Relaxed structures: Sc2InN3

Films of Sc2InN3 were cut with (001), (010) or (100) faces. Each has the bulk's composition, and bare surfaces. Indices refer to the conventional cell of the ordered crystal (Pmmn). On the cubic axes of the simpler crystal in which Sc and In aren't told apart, (001) is of the type {110}, (010) is of the type {100} and (100) is of the type {110}. The in-plane lattice was held at the bulk's, and all atoms relaxed.

Sc2InN3 (Pmmn), relaxed in r2SCAN:
{"group": "Pmmn", "origin": 2, "cell": {"a": 3.23, "b": 4.554, "c": 9.627}, "sites": [["In", "2a", 0.25, 0.25, 0.0867], ["N", "2b", 0.25, 0.75, 0.0869], ["N", "2b", 0.25, 0.75, 0.415], ["N", "2b", 0.25, 0.75, 0.7397], ["Sc", "2a", 0.25, 0.25, 0.4177], ["Sc", "2a", 0.25, 0.25, 0.7476]]}

Sc2InN3 (Pmmn), relaxed in PBEsol:
{"group": "Pmmn", "origin": 2, "cell": {"a": 3.215, "b": 4.529, "c": 9.577}, "sites": [["In", "2a", 0.25, 0.25, 0.0873], ["N", "2b", 0.25, 0.75, 0.0873], ["N", "2b", 0.25, 0.75, 0.4147], ["N", "2b", 0.25, 0.75, 0.7379], ["Sc", "2a", 0.25, 0.25, 0.418], ["Sc", "2a", 0.25, 0.25, 0.7471]]}

Sc2InN3 (Pmmn), relaxed in r2SCAN+D3(BJ)+SOC:
{"group": "Pmmn", "origin": 2, "cell": {"a": 3.218, "b": 4.536, "c": 9.59}, "sites": [["In", "2a", 0.25, 0.25, 0.0868], ["N", "2b", 0.25, 0.75, 0.0869], ["N", "2b", 0.25, 0.75, 0.415], ["N", "2b", 0.25, 0.75, 0.7397], ["Sc", "2a", 0.25, 0.25, 0.4178], ["Sc", "2a", 0.25, 0.25, 0.7477]]}

The (001) surface of Sc2InN3 (Pmmn), 9.6 Å film, relaxed in r2SCAN:
12
Lattice="3.2296 0 0 0 4.5536 0 0 0 20.9042" pbc="T T F"
In 1.615 2.277 6.519
N 1.615 0 6.602
Sc 0 0 8
N 0 2.277 8.09
N 1.615 0 9.694
Sc 1.615 2.277 9.699
Sc 0 0 11.206
N 0 2.277 11.21
N 1.615 0 12.814
Sc 1.615 2.277 12.904
N 0 2.277 14.302
In 0 0 14.385

The (001) surface of Sc2InN3 (Pmmn), 9.6 Å film, relaxed in PBEsol:
12
Lattice="3.2149 0 0 0 4.529 0 0 0 20.9042" pbc="T T F"
In 1.607 2.265 6.532
N 1.607 0 6.626
Sc 0 0 8.024
N 0 2.265 8.123
N 1.607 0 9.694
Sc 1.607 2.265 9.697
Sc 0 0 11.207
N 0 2.265 11.21
N 1.607 0 12.781
Sc 1.607 2.265 12.881
N 0 2.265 14.279
In 0 0 14.372

The (001) surface of Sc2InN3 (Pmmn), 9.6 Å film, relaxed in r2SCAN+D3(BJ)+SOC:
12
Lattice="3.2176 0 0 0 4.5361 0 0 0 20.9042" pbc="T T F"
In 1.609 2.268 6.523
N 1.609 0 6.605
Sc 0 0 8.009
N 0 2.268 8.097
N 1.609 0 9.694
Sc 1.609 2.268 9.699
Sc 0 0 11.206
N 0 2.268 11.21
N 1.609 0 12.807
Sc 1.609 2.268 12.895
N 0 2.268 14.3
In 0 0 14.381

The (010) surface of Sc2InN3 (Pmmn), 9.1 Å film, relaxed in r2SCAN:
24
Lattice="9.6279 0 0 0 3.2296 0 0 0 19.7938" pbc="T T F"
N 0.814 0 6.437
N 7.141 0 6.522
In 8.802 1.615 6.452
N 3.989 0 6.573
Sc 2.434 1.615 6.567
Sc 5.611 1.615 6.577
In 0.811 0 8.728
N 2.498 1.615 8.734
N 5.637 1.615 8.744
Sc 4.024 0 8.767
Sc 7.249 0 8.761
N 8.783 1.615 8.779
N 0.845 0 11.014
N 3.991 0 11.05
Sc 2.379 1.615 11.032
Sc 5.604 1.615 11.027
N 7.13 0 11.06
In 8.816 1.615 11.066
Sc 4.017 0 13.217
Sc 7.194 0 13.227
N 5.639 1.615 13.221
In 0.826 0 13.342
N 2.487 1.615 13.272
N 8.814 1.615 13.357

The (010) surface of Sc2InN3 (Pmmn), 9.1 Å film, relaxed in PBEsol:
24
Lattice="9.577 0 0 0 3.2149 0 0 0 19.7938" pbc="T T F"
N 0.813 0 6.441
N 7.087 0 6.538
In 8.751 1.607 6.464
N 3.963 0 6.595
Sc 2.427 1.607 6.59
Sc 5.581 1.607 6.601
In 0.811 0 8.727
N 2.499 1.607 8.742
Sc 4.006 0 8.778
Sc 7.212 0 8.772
N 5.611 1.607 8.752
N 8.732 1.607 8.786
N 0.845 0 11.008
N 3.966 0 11.042
Sc 2.365 1.607 11.022
Sc 5.571 1.607 11.016
N 7.078 0 11.052
In 8.766 1.607 11.067
Sc 3.996 0 13.193
Sc 7.15 0 13.203
N 5.614 1.607 13.198
In 0.826 0 13.33
N 2.49 1.607 13.255
N 8.764 1.607 13.353

The (010) surface of Sc2InN3 (Pmmn), 9.1 Å film, relaxed in r2SCAN+D3(BJ)+SOC:
24
Lattice="9.5898 0 0 0 3.2176 0 0 0 19.7938" pbc="T T F"
N 0.812 0 6.438
N 7.114 0 6.523
In 8.767 1.609 6.454
N 3.974 0 6.576
Sc 2.421 1.609 6.569
Sc 5.588 1.609 6.58
In 0.809 0 8.73
N 2.486 1.609 8.737
N 5.615 1.609 8.748
Sc 4.008 0 8.77
Sc 7.221 0 8.764
N 8.75 1.609 8.779
N 0.84 0 11.015
N 3.975 0 11.046
Sc 2.369 1.609 11.03
Sc 5.581 1.609 11.023
N 7.104 0 11.057
In 8.78 1.609 11.064
Sc 4.002 0 13.214
Sc 7.169 0 13.225
N 5.615 1.609 13.218
In 0.823 0 13.34
N 2.476 1.609 13.27
N 8.778 1.609 13.356

The (100) surface of Sc2InN3 (Pmmn), 9.6 Å film, relaxed in r2SCAN:
36
Lattice="4.5536 0 0 0 9.6279 0 0 0 21.0373" pbc="T T F"
N 0 2.488 6.522
In 2.277 8.778 6.474
Sc 2.277 2.367 6.623
N 0 8.805 6.564
N 0 5.62 6.676
Sc 2.277 5.591 6.655
N 2.277 0.811 8.009
In 0 0.856 7.984
Sc 0 3.988 7.979
N 2.277 3.971 8.001
N 2.277 7.125 8.027
Sc 0 7.165 8.008
N 0 8.806 9.741
In 2.277 8.798 9.73
Sc 2.277 2.415 9.786
N 0 2.485 9.752
N 0 5.638 9.806
Sc 2.277 5.603 9.793
Sc 0 4.025 11.245
N 2.277 3.99 11.231
In 0 0.829 11.307
N 2.277 0.822 11.296
N 2.277 7.143 11.285
Sc 0 7.213 11.251
N 0 2.503 13.011
Sc 2.277 2.463 13.03
N 0 5.657 13.036
N 0 8.817 13.028
Sc 2.277 5.64 13.059
In 2.277 8.772 13.053
Sc 0 4.037 14.382
N 2.277 4.008 14.362
Sc 0 7.261 14.414
N 2.277 0.823 14.473
N 2.277 7.14 14.515
In 0 0.85 14.564

The (100) surface of Sc2InN3 (Pmmn), 9.6 Å film, relaxed in PBEsol:
36
Lattice="4.529 0 0 0 9.577 0 0 0 21.0373" pbc="T T F"
N 0 2.496 6.527
In 2.265 8.727 6.479
Sc 2.265 2.36 6.638
N 0 8.762 6.579
N 0 5.592 6.701
Sc 2.265 5.559 6.676
N 2.265 0.813 8.017
In 0 0.863 7.99
N 2.265 3.948 8.023
Sc 0 3.97 8.007
Sc 0 7.127 8.032
N 2.265 7.076 8.046
In 2.265 8.748 9.73
N 0 8.757 9.744
Sc 2.265 2.404 9.784
N 0 2.485 9.751
N 0 5.61 9.809
Sc 2.265 5.572 9.792
Sc 0 4.005 11.245
N 2.265 3.967 11.228
In 0 0.829 11.307
N 2.265 0.82 11.293
N 2.265 7.092 11.287
Sc 0 7.173 11.254
Sc 2.265 2.45 13.005
N 0 2.501 12.991
N 0 5.629 13.015
Sc 2.265 5.607 13.03
In 2.265 8.714 13.048
N 0 8.764 13.02
N 2.265 3.985 14.336
Sc 0 4.018 14.361
Sc 0 7.217 14.399
N 2.265 0.815 14.459
N 2.265 7.081 14.51
In 0 0.85 14.558

The (100) surface of Sc2InN3 (Pmmn), 9.6 Å film, relaxed in r2SCAN+D3(BJ)+SOC:
36
Lattice="4.5361 0 0 0 9.5898 0 0 0 21.0373" pbc="T T F"
N 0 2.483 6.525
In 2.268 8.746 6.477
Sc 2.268 2.36 6.627
N 0 8.775 6.566
N 0 5.601 6.68
Sc 2.268 5.572 6.659
N 2.268 0.809 8.016
In 0 0.856 7.993
Sc 0 3.976 7.991
N 2.268 3.958 8.013
Sc 0 7.142 8.017
N 2.268 7.1 8.034
N 0 8.772 9.741
In 2.268 8.763 9.73
Sc 2.268 2.404 9.785
N 0 2.475 9.752
N 0 5.616 9.804
Sc 2.268 5.58 9.79
Sc 0 4.009 11.247
N 2.268 3.974 11.233
In 0 0.827 11.307
N 2.268 0.818 11.296
N 2.268 7.115 11.285
Sc 0 7.185 11.252
Sc 2.268 2.448 13.02
N 0 2.489 13.003
N 0 5.632 13.024
Sc 2.268 5.614 13.046
In 2.268 8.733 13.044
N 0 8.781 13.021
Sc 0 4.018 14.379
N 2.268 3.989 14.358
Sc 0 7.229 14.41
N 2.268 0.814 14.471
N 2.268 7.107 14.512
In 0 0.844 14.561
